Relaxed structures: YSc2In2N5

One point defect at a time was put into YSc2In2N5: Sc vacancy; In-on-Sc antisite. The perfect cell has 30 atoms. Its lattice was held, and the atoms relaxed.

A neutral Sc vacancy in YSc2In2N5 (R-3m), 30-atom cell, spin-polarized, relaxed in PBEsol (Quantum ESPRESSO):
29
Lattice="4.9394 -2.8518 0 4.9394 2.8518 0 -1.6465 0.9506 13.0977" pbc="T T T"
Y 4.94 -2.843 0.013
Y 3.285 -0.005 0.013
Y 6.594 -0.005 0.01
N 3.293 -1.901 1.338
N 1.647 0.951 1.338
N 4.939 0.951 1.421
In 4.94 -0.895 2.77
In 3.341 1.874 2.771
In 6.538 1.873 2.77
N 3.172 -0.069 3.995
N 6.706 -0.069 3.996
N -0.001 0.139 3.995
Sc 3.293 -1.901 5.294
Sc 1.646 0.951 5.294
N 4.939 -1.116 6.631
N 1.79 -0.868 6.631
N 3.15 1.984 6.631
Sc 3.339 0.027 7.744
Sc 6.539 0.027 7.745
Sc 4.939 2.798 7.744
N 4.939 0.951 9.018
N 3.293 -1.901 9.056
N 1.646 0.951 9.056
In 4.94 -0.96 10.368
In 1.655 -0.946 10.368
In 3.285 1.906 10.368
N 3.298 0.003 11.721
N 6.584 0.001 11.721
N 4.939 2.846 11.721

A neutral In-on-Sc antisite in YSc2In2N5 (R-3m), 30-atom cell, relaxed in PBEsol (Quantum ESPRESSO):
30
Lattice="4.9394 -2.8518 0 4.9394 2.8518 0 -1.6465 0.9506 13.0977" pbc="T T T"
N 3.294 -1.901 1.355
N 1.646 0.95 1.355
N 4.939 0.951 1.361
In 4.939 -0.941 2.692
In 3.301 1.896 2.692
In 6.578 1.897 2.692
N 0 0.02 4.029
N 3.275 -0.01 4.029
N 6.603 -0.01 4.028
Sc 3.293 -1.901 5.27
Sc 1.646 0.951 5.27
In 4.939 0.951 5.343
N 4.939 -1.025 6.588
N 1.711 -0.913 6.588
N 3.229 1.938 6.588
Sc 0 0.011 7.837
Sc 3.283 -0.005 7.837
Sc 6.595 -0.006 7.837
N 4.939 0.951 9.02
N 3.293 -1.901 9.052
N 1.646 0.951 9.052
In 1.646 -0.951 10.388
In 4.939 -0.95 10.388
In 3.293 1.901 10.389
N 3.295 0.002 11.721
N 6.584 0.001 11.721
N 4.939 2.849 11.721
Y 3.293 -1.899 13.089
Y 1.645 0.95 13.089
Y 4.941 0.95 13.091
